Relaxed structures: In3Ga5N8

One point defect at a time was put into In3Ga5N8: Ga vacancy (site 1 of 5); In-on-Ga antisite (site 5 of 5). The perfect cell has 48 atoms. Its lattice was held, and the atoms relaxed.

A neutral Ga vacancy (site 1 of 5) in In3Ga5N8 (P3m1), 48-atom cell, spin-polarized, relaxed in r2SCAN (VASP):
{"group": "P31m", "cell": {"a": 5.746, "c": 21.771}, "sites": [["Ga", "1a", 0, 0, 0.637], ["Ga", "2b", "1/3", "2/3", 0.6365], ["Ga", "2b", "1/3", "2/3", 0.87], ["Ga", "3c", 0, 0.332, 0.2449], ["Ga", "3c", 0, 0.3364, 0.9904], ["Ga", "3c", 0, 0.3378, 0.754], ["In", "1a", 0, 0, 0.1161], ["In", "1a", 0, 0, 0.3725], ["In", "2b", "1/3", "2/3", 0.1188], ["In", "2b", "1/3", "2/3", 0.372], ["In", "3c", 0, 0.3331, 0.5097], ["N", "1a", 0, 0, 0.0153], ["N", "1a", 0, 0, 0.2729], ["N", "1a", 0, 0, 0.5486], ["N", "1a", 0, 0, 0.7724], ["N", "2b", "1/3", "2/3", 0.0198], ["N", "2b", "1/3", "2/3", 0.2723], ["N", "2b", "1/3", "2/3", 0.5483], ["N", "2b", "1/3", "2/3", 0.781], ["N", "3c", 0, 0.3307, 0.1567], ["N", "3c", 0, 0.3337, 0.4115], ["N", "3c", 0, 0.3343, 0.6642], ["N", "3c", 0, 0.3927, 0.9037]]}

A neutral Ga vacancy (site 1 of 5) in In3Ga5N8 (P3m1), 48-atom cell, spin-polarized, relaxed in PBEsol (VASP):
{"group": "P31m", "cell": {"a": 5.73, "c": 21.731}, "sites": [["Ga", "1a", 0, 0, 0.6383], ["Ga", "2b", "1/3", "2/3", 0.6375], ["Ga", "2b", "1/3", "2/3", 0.87], ["Ga", "3c", 0, 0.3321, 0.2446], ["Ga", "3c", 0, 0.3347, 0.7548], ["Ga", "3c", 0, 0.3363, 0.9895], ["In", "1a", 0, 0, 0.1152], ["In", "1a", 0, 0, 0.3722], ["In", "2b", "1/3", "2/3", 0.1181], ["In", "2b", "1/3", "2/3", 0.3718], ["In", "3c", 0, 0.3329, 0.5099], ["N", "1a", 0, 0, 0.0151], ["N", "1a", 0, 0, 0.2731], ["N", "1a", 0, 0, 0.5491], ["N", "1a", 0, 0, 0.7721], ["N", "2b", "1/3", "2/3", 0.0196], ["N", "2b", "1/3", "2/3", 0.2725], ["N", "2b", "1/3", "2/3", 0.5487], ["N", "2b", "1/3", "2/3", 0.7807], ["N", "3c", 0, 0.3306, 0.1568], ["N", "3c", 0, 0.3337, 0.4119], ["N", "3c", 0, 0.3348, 0.6641], ["N", "3c", 0, 0.3935, 0.9034]]}

A neutral In-on-Ga antisite (site 5 of 5) in In3Ga5N8 (P3m1), 48-atom cell, relaxed in r2SCAN (VASP):
{"group": "P31m", "cell": {"a": 5.746, "c": 21.771}, "sites": [["Ga", "1a", 0, 0, 0.2449], ["Ga", "1a", 0, 0, 0.754], ["Ga", "2b", "1/3", "2/3", 0.2463], ["Ga", "2b", "1/3", "2/3", 0.7528], ["Ga", "2b", "1/3", "2/3", 0.9896], ["Ga", "3c", 0, 0.664, 0.8699], ["Ga", "3c", 0, 0.6671, 0.6365], ["In", "1a", 0, 0, 0.51], ["In", "1a", 0, 0, 0.991], ["In", "2b", "1/3", "2/3", 0.51], ["In", "3c", 0, 0.6622, 0.1193], ["In", "3c", 0, 0.6671, 0.3728], ["N", "1a", 0, 0, 0.1557], ["N", "1a", 0, 0, 0.4119], ["N", "1a", 0, 0, 0.6644], ["N", "1a", 0, 0, 0.8932], ["N", "2b", "1/3", "2/3", 0.1585], ["N", "2b", "1/3", "2/3", 0.4117], ["N", "2b", "1/3", "2/3", 0.6636], ["N", "2b", "1/3", "2/3", 0.8994], ["N", "3c", 0, 0.6402, 0.02], ["N", "3c", 0, 0.6645, 0.7806], ["N", "3c", 0, 0.6668, 0.5483], ["N", "3c", 0, 0.6677, 0.273]]}

A neutral In-on-Ga antisite (site 5 of 5) in In3Ga5N8 (P3m1), 48-atom cell, relaxed in PBEsol (VASP):
{"group": "P31m", "cell": {"a": 5.73, "c": 21.731}, "sites": [["Ga", "1a", 0, 0, 0.245], ["Ga", "1a", 0, 0, 0.7539], ["Ga", "2b", "1/3", "2/3", 0.2464], ["Ga", "2b", "1/3", "2/3", 0.7528], ["Ga", "2b", "1/3", "2/3", 0.9895], ["Ga", "3c", 0, 0.6641, 0.8699], ["Ga", "3c", 0, 0.667, 0.6366], ["In", "1a", 0, 0, 0.51], ["In", "1a", 0, 0, 0.991], ["In", "2b", "1/3", "2/3", 0.5099], ["In", "3c", 0, 0.6622, 0.1191], ["In", "3c", 0, 0.6672, 0.3727], ["N", "1a", 0, 0, 0.1558], ["N", "1a", 0, 0, 0.412], ["N", "1a", 0, 0, 0.6644], ["N", "1a", 0, 0, 0.8932], ["N", "2b", "1/3", "2/3", 0.1586], ["N", "2b", "1/3", "2/3", 0.4118], ["N", "2b", "1/3", "2/3", 0.6637], ["N", "2b", "1/3", "2/3", 0.8993], ["N", "3c", 0, 0.6401, 0.0199], ["N", "3c", 0, 0.6646, 0.7806], ["N", "3c", 0, 0.6667, 0.5484], ["N", "3c", 0, 0.6678, 0.2731]]}
